Relaxed structures: Pb2SeTe

In Pb2SeTe, one Te atom in 8 was replaced by Sb or I. All runs used one cell of 32 atoms, in which the atoms and the lattice relaxed.

Pb2SeTe (Pmmn), relaxed in r2SCAN+rVV10 (our DFT code):
{"group": "Pmmn", "origin": 2, "cell": {"a": 4.378, "b": 7.701, "c": 7.574}, "sites": [["Pb", "4e", 0.25, 0.503, 0.2674], ["Se", "2a", 0.25, 0.25, 0.5808], ["Te", "2b", 0.25, 0.75, 0.9146]]}

Pb2SeTe (Pmmn), relaxed in WC (SIESTA):
{"group": "Pmmn", "origin": 2, "cell": {"a": 4.354, "b": 7.726, "c": 7.531}, "sites": [["Pb", "4e", 0.25, 0.5038, 0.2667], ["Se", "2a", 0.25, 0.25, 0.582], ["Te", "2b", 0.25, 0.75, 0.9155]]}

Sb substituting for Te in Pb2SeTe (Pmmn), 1 in 8, relaxed in r2SCAN (our DFT code):
{"group": "Fmm2", "cell": {"a": 15.379, "b": 17.62, "c": 15.269}, "sites": [["Pb", "8d", 0.1209, 0, 0.5655], ["Pb", "8d", 0.1247, 0, 0.0709], ["Pb", "16e", 0.1232, 0.121, 0.3069], ["Pb", "16e", 0.1237, 0.2489, 0.0728], ["Pb", "16e", 0.1274, 0.1254, 0.8029], ["Sb", "4a", 0, 0, 0.3962], ["Se", "8b", 0.25, 0.25, 0.226], ["Se", "8c", 0, 0.1236, 0.1476], ["Se", "8c", 0, 0.1253, 0.6479], ["Se", "8d", 0.2481, 0, 0.2275], ["Te", "4a", 0, 0, 0.8934], ["Te", "8c", 0, 0.2486, 0.8939], ["Te", "16e", 0.2498, 0.1253, 0.4804]]}

Sb substituting for Te in Pb2SeTe (Pmmn), 1 in 8, relaxed in PBEsol (our DFT code):
{"group": "Fmm2", "cell": {"a": 15.253, "b": 17.343, "c": 15.019}, "sites": [["Pb", "8d", 0.1207, 0, 0.5664], ["Pb", "8d", 0.1242, 0, 0.0706], ["Pb", "16e", 0.1232, 0.2492, 0.0724], ["Pb", "16e", 0.1239, 0.1215, 0.3064], ["Pb", "16e", 0.1277, 0.1254, 0.8032], ["Sb", "4a", 0, 0, 0.3964], ["Se", "8b", 0.25, 0.25, 0.2276], ["Se", "8c", 0, 0.1239, 0.1464], ["Se", "8c", 0, 0.1252, 0.6472], ["Se", "8d", 0.249, 0, 0.2281], ["Te", "4a", 0, 0, 0.8946], ["Te", "8c", 0, 0.2489, 0.8951], ["Te", "16e", 0.2498, 0.1254, 0.4796]]}

Sb substituting for Te in Pb2SeTe (Pmmn), 1 in 8, relaxed in WC (SIESTA):
{"group": "Fmm2", "cell": {"a": 15.397, "b": 17.391, "c": 15.047}, "sites": [["Pb", "8d", 0.1204, 0, 0.5664], ["Pb", "8d", 0.124, 0, 0.0699], ["Pb", "16e", 0.1229, 0.2493, 0.072], ["Pb", "16e", 0.1241, 0.1217, 0.3064], ["Pb", "16e", 0.1281, 0.1253, 0.8038], ["Sb", "4a", 0, 0, 0.3959], ["Se", "8b", 0.25, 0.25, 0.2279], ["Se", "8c", 0, 0.1242, 0.1463], ["Se", "8c", 0, 0.1252, 0.6473], ["Se", "8d", 0.2489, 0, 0.2281], ["Te", "4a", 0, 0, 0.8945], ["Te", "8c", 0, 0.2489, 0.895], ["Te", "16e", 0.2499, 0.1253, 0.4798]]}

I substituting for Te in Pb2SeTe (Pmmn), 1 in 8, relaxed in r2SCAN (our DFT code):
{"group": "Fmm2", "cell": {"a": 15.425, "b": 17.691, "c": 15.446}, "sites": [["I", "4a", 0, 0, 0.2311], ["Pb", "8d", 0.1225, 0, 0.5526], ["Pb", "8d", 0.1285, 0, 0.0457], ["Pb", "16e", 0.1234, 0.2499, 0.5569], ["Pb", "16e", 0.1238, 0.1245, 0.8206], ["Pb", "16e", 0.1315, 0.1319, 0.3253], ["Se", "8b", 0.25, 0.25, 0.3988], ["Se", "8c", 0, 0.1248, 0.4758], ["Se", "8c", 0, 0.1252, 0.9743], ["Se", "8d", 0.2499, 0, 0.3979], ["Te", "4a", 0, 0, 0.7292], ["Te", "8c", 0, 0.2494, 0.2311], ["Te", "16e", 0.2488, 0.1249, 0.144]]}

I substituting for Te in Pb2SeTe (Pmmn), 1 in 8, relaxed in PBEsol (our DFT code):
{"group": "Fmm2", "cell": {"a": 15.301, "b": 17.403, "c": 15.184}, "sites": [["I", "4a", 0, 0, 0.3951], ["Pb", "8d", 0.1222, 0, 0.0718], ["Pb", "8d", 0.1275, 0, 0.5787], ["Pb", "16e", 0.1227, 0.2499, 0.0686], ["Pb", "16e", 0.1247, 0.1247, 0.8047], ["Pb", "16e", 0.1315, 0.1308, 0.3004], ["Se", "8b", 0.25, 0.25, 0.2268], ["Se", "8c", 0, 0.1249, 0.1479], ["Se", "8c", 0, 0.1253, 0.6488], ["Se", "8d", 0.2497, 0, 0.2286], ["Te", "4a", 0, 0, 0.8966], ["Te", "8c", 0, 0.2492, 0.3948], ["Te", "16e", 0.2488, 0.1247, 0.4797]]}

I substituting for Te in Pb2SeTe (Pmmn), 1 in 8, relaxed in r2SCAN+rVV10 (our DFT code):
{"group": "Fmm2", "cell": {"a": 15.416, "b": 17.528, "c": 15.262}, "sites": [["I", "4a", 0, 0, 0.5196], ["Pb", "8d", 0.1225, 0, 0.197], ["Pb", "8d", 0.128, 0, 0.7041], ["Pb", "16e", 0.1231, 0.2497, 0.1932], ["Pb", "16e", 0.1243, 0.1247, 0.9296], ["Pb", "16e", 0.1317, 0.1313, 0.425], ["Se", "8b", 0.25, 0.25, 0.3521], ["Se", "8c", 0, 0.1248, 0.2732], ["Se", "8c", 0, 0.1253, 0.7743], ["Se", "8d", 0.2498, 0, 0.8533], ["Te", "4a", 0, 0, 0.0214], ["Te", "8c", 0, 0.249, 0.5194], ["Te", "16e", 0.2489, 0.1248, 0.6054]]}

I substituting for Te in Pb2SeTe (Pmmn), 1 in 8, relaxed in WC (SIESTA):
{"group": "Fmm2", "cell": {"a": 15.48, "b": 17.392, "c": 15.173}, "sites": [["I", "4a", 0, 0, 0.3957], ["Pb", "8d", 0.1222, 0, 0.0712], ["Pb", "8d", 0.1269, 0, 0.5778], ["Pb", "16e", 0.1224, 0.2497, 0.0685], ["Pb", "16e", 0.1252, 0.125, 0.805], ["Pb", "16e", 0.1316, 0.1299, 0.301], ["Se", "8b", 0.25, 0.25, 0.2267], ["Se", "8c", 0, 0.1249, 0.148], ["Se", "8c", 0, 0.1252, 0.6479], ["Se", "8d", 0.2497, 0, 0.229], ["Te", "4a", 0, 0, 0.8966], ["Te", "8c", 0, 0.2488, 0.3947], ["Te", "16e", 0.249, 0.1247, 0.4797]]}
